Crystal record: La2Co17C3 (R-3m)

The starting structure is that of Y2Fe17C3 (R-3m), with Fe replaced by Co, and Y replaced by La.

Method
VASP relaxed the atoms and the lattice in PBE, with PBE PAW potentials (C, Co, La), a 520 eV cutoff, Gaussian smearing of 0.1 eV and 4×4×4 k-points along the computed cell's own vectors. The spins are collinear and spin–orbit coupling is left out, so no moment has an orbital part. An atom's moment is the part within a sphere round it, so the atoms' moments needn't add up to the cell's. In a test, such moments on V to Ni lay typically 0.2 to 0.4 μB from measured ordered moments.

Computing times, on virtual CPUs of a shared Intel Xeon server
Method | k-points | Work | Runs | Total CPU time
PBE (VASP) | 4×4×4 | 1 cell of 22 atoms, relaxed | 2 | 71 min
A total includes any relaxation, mostly from another method's geometry, and further runs for band edges, spin states, other properties or references, whose cells and meshes can differ.

The PBE formation energy is against the pure elements, each relaxed by the same method, and has no fitted corrections. In a test on known compounds, such values lay typically 0.05 eV per atom from measured enthalpies, and over 0.18 in one case of ten. It doesn't show whether the crystal is stable against other compounds.

Structure
The crystal is trigonal (R-3m). Its 22-atom cell in fractional coordinates:
a, b, c = 6.463, 6.463, 6.463 Å; α, β, γ = 84.79°, 84.79°, 84.79°
C 0.5 0.5 0
C 0.5 0 0.5
C 0 0.5 0.5
Co 0 0 0.5
Co 0 0.5 0
Co 0.5 0 0
Co 0.2839 0.7161 0
Co 0.7161 0 0.2839
Co 0 0.2839 0.7161
Co 0.2839 0 0.7161
Co 0 0.7161 0.2839
Co 0.7161 0.2839 0
Co 0.3391 0.3391 0.8697
Co 0.3391 0.8697 0.3391
Co 0.8697 0.3391 0.3391
Co 0.6609 0.6609 0.1303
Co 0.6609 0.1303 0.6609
Co 0.1303 0.6609 0.6609
Co 0.907 0.907 0.907
Co 0.093 0.093 0.093
La 0.6495 0.6495 0.6495
La 0.3505 0.3505 0.3505

Spin moments in μB, in the same order of atoms:
PBE: −0.05 −0.05 −0.05 1.71 1.71 1.71 1.17 1.17 1.17 1.17 1.17 1.17 0.97 0.97 0.97 0.97 0.97 0.97 1.74 1.74 −0.12 −0.12

Results
Net spin moment of the 22-atom cell: PBE gives 20.36 μB
Formation energy: PBE gives 0.017 eV/atom
Volume: PBE gives 12.13 Å³ per atom

In PBE the state given has parallel spins, and no gap or one of under 0.1 eV. Its spins started with sizes of 2.5 μB on Co. The crystal was relaxed from a start with parallel spins. No other order was tried, so the true one is left open. The relaxation kept the symmetry of the atoms and their starting spins. Any distortions of under 0.02 Å were then averaged out.